Computed properties of Sr2LuIn3O8 (R-3m)

This crystal was derived from SrIn2O4 (Fd-3m) by replacing 25% of the In by Ga in an ordered pattern, then replacing Ga by Lu.

How was it computed?
Our DFT code relaxed the cell in HSE06, with our DFT code's soft PAW datasets, plane waves to 420 eV, Gaussian smearing of 0.02 eV. A copy was also relaxed with r2SCAN (our DFT code) and the machine-learned potential MACE-MPA-0.

Computing times, on virtual CPUs of a shared AMD EPYC server
Method | k-points | One run
HSE06 (our DFT code) | 5×5×5 | 63 s on 4 CPUs
r2SCAN (our DFT code) | 5×5×5 | 45 s on 1 CPU
r2SCAN+rVV10 (our DFT code) | 5×5×5 | 21 s on 1 CPU
DD-r2SCANH (our DFT code) | 3×3×3 | 49 s on 2 CPUs
MACE-MPA-0 | n/a | under 1 s on 1 CPU
One run is the wall time to compute the 14-atom cell from scratch, at fixed geometry with those k-points, plus any analysis of its bands, orbitals and charges, which differs between methods. One run of DD-r2SCANH (our DFT code) leaves out the run for its permittivity.

Where are the atoms?
The crystal is trigonal, R-3m (No. 166, hexagonal axes), with a = 6.711 Å, c = 16.500 Å. Its sites are O 6c (0, 0, 0.2680), 18h (0.1895, 0.3790, 0.0760); Sr 6c (0, 0, 0.1238); Lu 3b (0, 0, 1/2); In 9e (0, 1/2, 0). Sr has 4 O at 2.34 to 2.38 Å; Lu has 6 O at 2.24 Å; In has 6 O at 2.21 to 2.22 Å.

What is known of its stability?
At 0 K, PBEsol in our DFT code finds no imaginary vibration at the zone centre.

What does the calculation predict?
Property | Method and value
Band gap (eV) | HSE06 gives 3.49, r2SCAN gives 2.38
Formation energy (eV/atom) | HSE06 gives −2.326, r2SCAN gives −2.520, MACE-MPA-0 gives −2.466
Volume per atom (Å³) | HSE06 gives 15.32, r2SCAN gives 15.37, MACE-MPA-0 gives 15.80
Bulk modulus (GPa) | MACE-MPA-0 gives 114
Harmonic-mean electron mass (m_e) | HSE06 gives 0.325, r2SCAN gives 0.320
Harmonic-mean hole mass (m_e) | r2SCAN gives 2.07

The hybrid DD-r2SCANH in our DFT code disagrees on the band gap, giving 4.66 eV. mTASK in the program VASP has no result, as it failed a test of convergence.